Relaxed structures: InGaAlTe4

The Ga and In atoms of InGaAlTe4 were arranged in different patterns on the sites that they share. All patterns used one cell of 14 atoms with 4 of these sites, and the atoms and the lattice relaxed.

InGaAlTe4 (I-4), relaxed in PBEsol:
{"group": "I-4", "cell": {"a": 6.751, "c": 9.875}, "sites": [["Al", "2a", 0, 0, 0], ["Ga", "2d", 0, 0.5, 0.75], ["In", "2c", 0, 0.5, 0.25], ["Te", "8g", 0.2263, 0.7349, 0.6012]]}
